Tetragonal Ge2HfTiO6 from first principles

This crystal was derived from Pb2HfTiO6 (P4/mmm; itself made from PbTiO3 by substitution) by replacing Pb by Ge.

We optimised the atoms and lattice with plane-wave PBEsol in VASP, keeping the symmetry. For comparison we relaxed it with the machine-learned potential SevenNet-0.

Computing times, on virtual CPUs of a shared server
Method | k-points | One run
PBEsol (VASP) | 6×6×3 | 1.7 min on 1 CPU
SevenNet-0 | n/a | under 1 s on 1 CPU
One run is the wall time to compute the 10-atom cell from scratch, at fixed geometry with those k-points, plus any analysis of its bands, orbitals and charges, which differs between methods.

A machine-learned potential finds that this structure, once disturbed, distorts and gains at least 282 meV per atom.

Property | Method and value
Band gap (eV) | PBEsol gives 1.21
Formation energy (eV/atom) | PBEsol gives −2.154, SevenNet-0 gives −2.054
Volume per atom (Å³) | PBEsol gives 12.39, SevenNet-0 gives 12.75
Harmonic-mean electron mass (m_e) | PBEsol gives 0.256
Highest TO phonon at Γ (cm⁻¹) | PBEsol gives 824, SevenNet-0 gives 809

In PBEsol the gap is indirect; the valence edge is mainly O p; the conduction edge is mainly Ge p.

At 0 K, PBEsol finds it unstable, with imaginary vibration at the zone centre (down to 249i cm⁻¹).

The crystal is tetragonal (P4/mmm). Its primitive cell in extended XYZ format, in Å:
10
Lattice="3.9728 0 0 0 3.9728 0 0 0 7.8472" pbc="T T T"
O 0 1.986 0
O 1.986 0 0
O 1.986 1.986 5.976
O 0 1.986 3.924
O 1.986 0 3.924
O 1.986 1.986 1.872
Ti 1.986 1.986 0
Hf 1.986 1.986 3.924
Ge 0 0 6.034
Ge 0 0 1.813

Hf has 6 O at 1.99 to 2.05 Å; Ti has 6 O at 1.87 to 1.99 Å.